Trigonal CdZn3S3Se from first principles

The starting structure is that of CdZn3S4 (P-43m), with 1/4 of the S replaced by Se in one ordered arrangement.

PBEsol: plane-wave DFT (VASP), gave the structure
G0W0@PBE: many-body GW (VASP), at the PBEsol geometry
SevenNet-0: machine-learned potential, relaxed for itself
r2SCAN: meta-GGA DFT (VASP), at the PBEsol geometry

Computing times, on virtual CPUs of a shared server
Method | k-points | One run
PBEsol (VASP) | 5×5×5 | not given
r2SCAN (VASP) | 5×5×5 | not given
HSE06@PBE (GPAW) | 3×3×3 | 2.2 min on 2 CPUs
G0W0@PBE (VASP) | 2×2×2 | not given
SevenNet-0 | n/a | under 1 s on 1 CPU
One run is the wall time to compute the 8-atom cell from scratch, at fixed geometry with those k-points, plus any analysis of its bands, orbitals and charges, which differs between methods.

The G0W0@PBE gap is rough, as its k-mesh is coarse. The formation energy's elemental references include the S8 molecule.

The crystal is trigonal, R3m (No. 160, hexagonal axes), with a = 7.854 Å, c = 9.572 Å. Its sites are S 9b (0.1751, 0.3502, 0.087); Zn 9b (0.1623, 0.3246, 0.332); Se 3a (0, 0, 0.738); Cd 3a (0, 0, 0.007). Zn has 3 S at 2.34 to 2.35 and 1 Se at 2.43 Å; Cd has 3 S at 2.50 and 1 Se at 2.57 Å.

At 0 K, PBEsol finds no imaginary vibration at the zone centre.

Property | Method and value
Band gap (eV) | PBEsol gives 1.43, G0W0@PBE gives 2.42, r2SCAN gives 2.07
Formation energy (eV/atom) | PBEsol gives −0.714, SevenNet-0 gives −0.732
Volume per atom (Å³) | PBEsol gives 21.31, SevenNet-0 gives 22.46
Mean static permittivity | PBEsol gives 9.7
Bulk modulus (GPa) | PBEsol gives 70, SevenNet-0 gives 63
Harmonic-mean electron mass (m_e) | PBEsol gives 0.136, r2SCAN gives 0.174
Harmonic-mean hole mass (m_e) | PBEsol gives 0.32, r2SCAN gives 0.38

In PBEsol the gap is direct; the valence edge is mainly S p and Se p; the conduction edge is mainly Zn s and S s.